Relaxed structures: Si

Films of Si with (110) faces were cut to different thicknesses. Hydrogen caps every broken bond. The in-plane lattice was held at the bulk's, and all atoms relaxed.

The (110) surface of Si (Ia-3), 4.7 Å film, hydrogen-capped, relaxed in PBEsol (VASP):
16
Lattice="5.7226 0 0 -1.9075 5.3953 0 0 0 18.9555" pbc="T T F"
H 1.862 0.75 6.216
H 4.208 0.127 6.461
H 0.71 2.474 7.079
Si 2.996 0.634 7.189
H 3.055 3.883 7.67
Si 3.525 2.603 8.317
Si 0.118 2.633 8.452
Si 0.536 4.848 9.108
Si 0.578 0.772 9.847
Si 2.443 5.035 10.503
Si 3.187 2.842 10.639
H 4.55 2.825 11.286
Si 1.506 1.687 11.766
H 4.003 0.145 11.877
H 0.625 2.661 12.494
H 1.994 0.657 12.74

The (110) surface of Si (Ia-3), 7.0 Å film, hydrogen-capped, relaxed in PBEsol (VASP):
20
Lattice="5.7226 0 0 -1.9075 5.3953 0 0 0 21.2914" pbc="T T F"
H 1.938 0.817 6.299
H 4.308 0.265 6.511
H 0.636 2.619 6.926
Si 3.084 0.716 7.261
H 3.034 3.95 7.738
Si 0.158 2.703 8.349
Si 3.565 2.699 8.395
Si 0.627 4.868 9.141
Si 0.627 0.806 9.681
Si 2.511 5.161 10.565
Si 3.212 2.932 10.727
Si 1.28 1.891 11.611
Si -0.627 3.225 12.15
Si -0.158 5.39 12.942
Si 2.157 5.394 12.897
H 2.689 4.143 13.554
Si 4.546 1.981 14.03
H 1.271 0.078 14.366
H 3.322 2.432 14.78
H -0.03 1.88 14.992

The (110) surface of Si (Ia-3), 9.3 Å film, hydrogen-capped, relaxed in PBEsol (VASP):
24
Lattice="5.7226 0 0 -1.9075 5.3953 0 0 0 23.6273" pbc="T T F"
H 1.867 0.714 6.334
H 4.234 0.158 6.521
H 0.684 2.567 6.983
Si 3.028 0.637 7.282
H 3.024 3.9 7.633
Si 3.539 2.662 8.321
Si 0.131 2.657 8.38
Si 0.576 4.823 9.197
Si 0.575 0.764 9.736
Si 3.205 2.893 10.648
Si 2.462 5.106 10.637
Si 1.319 1.858 11.635
Si -0.595 3.212 11.992
Si -0.249 5.335 12.98
Si 2.086 5.372 12.99
Si 4.343 2.146 13.892
Si 2.448 3.499 14.431
Si 0.554 2.358 15.247
Si 1.33 0.178 15.307
H 2.669 0.105 15.994
Si 3.407 4.416 16.346
H 0.285 2.849 16.644
H 2.553 5.393 17.106
H 3.866 3.347 17.293
